Relaxed structures: YN

Films of YN with (110) faces were cut to different thicknesses. Each has the bulk's composition, and bare surfaces. The in-plane lattice was held at the bulk's, and all atoms relaxed.

The (110) surface of YN (Fm-3m), 5.2 Å film, relaxed in PBE (Quantum ESPRESSO):
6
Lattice="3.4683 0 0 0 4.9049 0 0 0 16.4678" pbc="T T F"
N 1.734 0 6.634
Y 1.734 2.452 6.59
Y 0 0 8.234
N 0 2.452 8.234
N 1.734 0 9.834
Y 1.734 2.452 9.878

The (110) surface of YN (Fm-3m), 10.4 Å film, relaxed in PBE (Quantum ESPRESSO):
12
Lattice="3.4683 0 0 0 4.9049 0 0 0 21.6694" pbc="T T F"
Y 1.734 2.452 6.605
N 1.734 0 6.695
Y 0 0 8.129
N 0 2.452 8.062
Y 1.734 2.452 10.025
N 1.734 0 10.086
Y 0 0 11.645
N 0 2.452 11.584
Y 1.734 2.452 13.54
N 1.734 0 13.607
N 0 2.452 14.975
Y 0 0 15.065

The (110) surface of YN (Fm-3m), 15.6 Å film, relaxed in PBE (Quantum ESPRESSO):
18
Lattice="3.4683 0 0 0 4.9049 0 0 0 26.8711" pbc="T T F"
Y 1.734 2.452 6.609
N 1.734 0 6.683
Y 0 0 8.145
N 0 2.452 8.092
N 1.734 0 10.031
Y 1.734 2.452 10.005
Y 0 0 11.686
N 0 2.452 11.667
N 1.734 0 13.436
Y 1.734 2.452 13.436
Y 0 0 15.186
N 0 2.452 15.204
N 1.734 0 16.84
Y 1.734 2.452 16.866
Y 0 0 18.726
N 0 2.452 18.779
N 1.734 0 20.188
Y 1.734 2.452 20.262

The (110) surface of YN (Fm-3m), 20.8 Å film, relaxed in PBE (Quantum ESPRESSO):
24
Lattice="3.4683 0 0 0 4.9049 0 0 0 32.0728" pbc="T T F"
Y 1.734 2.452 6.605
N 1.734 0 6.684
Y 0 0 8.136
N 0 2.452 8.08
N 1.734 0 10.045
Y 1.734 2.452 10.007
N 0 2.452 11.639
Y 0 0 11.671
N 1.734 0 13.476
Y 1.734 2.452 13.453
N 0 2.452 15.132
Y 0 0 15.153
N 1.734 0 16.94
Y 1.734 2.452 16.92
Y 0 0 18.619
N 0 2.452 18.597
N 1.734 0 20.434
Y 1.734 2.452 20.402
N 0 2.452 22.028
Y 0 0 22.066
Y 1.734 2.452 23.936
N 1.734 0 23.992
N 0 2.452 25.389
Y 0 0 25.468
